Relaxed structures: Sn2S3Se

Hydrostatic pressure was applied to Sn2S3Se. The atoms and the lattice relaxed at each pressure.

Sn2S3Se (P3m1), at 0.5 GPa, relaxed in PBE+D3(BJ):
{"group": "P3m1", "cell": {"a": 3.704, "c": 11.579}, "sites": [["S", "1a", 0, 0, 0.4962], ["S", "1b", "1/3", "2/3", 0.2588], ["S", "1c", "2/3", "1/3", 0.7494], ["Se", "1a", 0, 0, 0.9912], ["Sn", "1b", "1/3", "2/3", 0.6226], ["Sn", "1c", "2/3", "1/3", 0.1318]]}

Sn2S3Se (P3m1), at 1 GPa, relaxed in PBE+D3(BJ):
{"group": "P3m1", "cell": {"a": 3.696, "c": 11.456}, "sites": [["S", "1a", 0, 0, 0.4948], ["S", "1b", "1/3", "2/3", 0.2602], ["S", "1c", "2/3", "1/3", 0.7507], ["Se", "1a", 0, 0, 0.9897], ["Sn", "1b", "1/3", "2/3", 0.6226], ["Sn", "1c", "2/3", "1/3", 0.1319]]}

Sn2S3Se (P3m1), at 1.5 GPa, relaxed in PBE+D3(BJ):
{"group": "P3m1", "cell": {"a": 3.689, "c": 11.354}, "sites": [["S", "1a", 0, 0, 0.4936], ["S", "1b", "1/3", "2/3", 0.2613], ["S", "1c", "2/3", "1/3", 0.7519], ["Se", "1a", 0, 0, 0.9885], ["Sn", "1b", "1/3", "2/3", 0.6226], ["Sn", "1c", "2/3", "1/3", 0.132]]}
